Orthorhombic Pb2HfTiS6 from first principles

This crystal was derived from Pb2HfTiO6 (Pmm2; itself made from BaTiO3 by substitution) by replacing O by S.

Method
Structure relaxed by PBE in the program GPAW. Also run on that structure: the hybrid B3LYP (VASP).

Computing times, on virtual CPUs of a shared server
Method | k-points | One run
PBE (GPAW) | 5×3×5 | 4.1 min on 4 CPUs
r2SCAN (VASP) | 5×3×5 | not given
B3LYP (VASP) | 3×2×3 | not given
One run is the wall time to compute the 10-atom cell from scratch, at fixed geometry with those k-points, plus any analysis of its bands, orbitals and charges, which differs between methods.

A machine-learned potential finds that this structure, once disturbed, distorts and gains at least 62 meV per atom. The B3LYP k-mesh misses a band edge, which was reached by a step of 0.44 eV along the PBE bands. Spin-orbit coupling is left out of the properties listed below, though the crystal holds Pb. The formation energy's elemental references include the S8 molecule.

Structure
The crystal is orthorhombic (Pmm2). Its primitive cell in JSON:
{"lattice_angstrom": [[4.7808, 0.0, 0.0], [0.0, 9.4966, 0.0], [0.0, 0.0, 5.7165]], "species": ["S", "S", "S", "S", "S", "S", "Ti", "Hf", "Pb", "Pb"], "fractional": [[0.5, 0.0, 0.9913], [0.0, 0.2435, 0.0024], [0.0, 0.0, 0.4944], [0.5, 0.5, 0.0085], [0.0, 0.7565, 0.0024], [0.0, 0.5, 0.4682], [0.0, 0.0, 0.8708], [0.0, 0.5, 0.8721], [0.5, 0.2455, 0.2849], [0.5, 0.7545, 0.2849]]}

Properties
Band gap (eV): PBE gives 0.61, B3LYP gives 1.97
Formation energy (eV/atom): PBE gives −0.956
Volume per atom (Å³): PBE gives 25.95

In PBE the gap is indirect; the valence edge is mainly S p; the conduction edge is mainly Ti d. PBEsol+U in the program VASP disagrees on the volume per atom, giving 23.65 Å³.

Stability
At 0 K, the machine-learned potential SevenNet-0 finds it unstable, with imaginary vibration at the zone centre (down to 26i cm⁻¹).